Crystal record: MgHg2Zn3Se6 (P3m1)

This crystal was built from MgHg2Zn3Te6 (P3m1; itself made from ZnTe by substitution) by replacing Te by Se.

The geometry is from r2SCAN (our DFT code, 500 eV cutoff) under symmetry constraints. Single-point runs followed with the hybrid HSE06 (VASP).

Computing times, on virtual CPUs of a shared AMD EPYC server
Method | k-points | One run
r2SCAN (our DFT code) | 7×7×1 | 58 s on 1 CPU
r2SCAN+D4 (VASP) | 7×7×1 | not given
N12-SX (VASP) | 4×4×1 | not given
HSE06 (VASP) | 4×4×1 | not given
One run is the wall time to compute the 12-atom cell from scratch, at fixed geometry with those k-points, plus any analysis of its bands, orbitals and charges, which differs between methods.

Spin-orbit coupling is left out of the properties listed below, though the crystal holds Hg. For the thermal conductivity, force constants were fitted to randomly displaced supercells, with k-meshes of their own, for the phonons' Boltzmann equation with three-phonon, four-phonon and isotope scattering. The crystal is perfect, ordered and at its 0 K volume, and conduction and scattering by electrons are left out. With r2SCAN or PBEsol, half of about 90 measured crystals came within a fifth and nine in ten within a factor of 2, not counting the softest and most anharmonic, for which no value is given. Heat that tunnels between modes is added, by Wigner's formula. A random alloy can conduct several times less than an ordered one, and tens of times less if its masses differ widely.

data_MgHg2Zn3Se6
_symmetry_space_group_name_H-M 'P3m1'
_symmetry_Int_Tables_number 156
_cell_length_a 4.145
_cell_length_b 4.145
_cell_length_c 20.57
_cell_angle_alpha 90
_cell_angle_beta 90
_cell_angle_gamma 120
loop_
_atom_site_label
_atom_site_fract_x
_atom_site_fract_y
_atom_site_fract_z
Mg1 0.3333 0.6667 0.5034
Zn1 0 0 0.0038
Zn2 0.3333 0.6667 0.1599
Zn3 0 0 0.666
Se1 0 0 0.1236
Se2 0.3333 0.6667 0.2792
Se3 0 0 0.4612
Se4 0.3333 0.6667 0.629
Se5 0 0 0.7851
Se6 0.3333 0.6667 0.9674
Hg1 0 0 0.3328
Hg2 0.3333 0.6667 0.8388

Band gap (eV): r2SCAN gives 0.65, HSE06 gives 1.15
Formation energy (eV/atom): r2SCAN gives −0.718
Volume per atom (Å³): r2SCAN gives 25.50
Mean lattice thermal conductivity at 300 K (W/(m K)): r2SCAN gives 1.78

In r2SCAN the gap is direct; the valence edge is mainly Se p; the conduction edge is mainly Hg s, Zn s and Se s. LDA in the program VASP disagrees on the band gap, giving 0.14 eV. PBEsol in our DFT code disagrees on the band gap, giving 0.17 eV.

At 0 K, r2SCAN finds no imaginary vibration at the zone centre, though the machine-learned potential PET-OMAD-S+D3(BJ) finds a vibration that is very soft or unstable.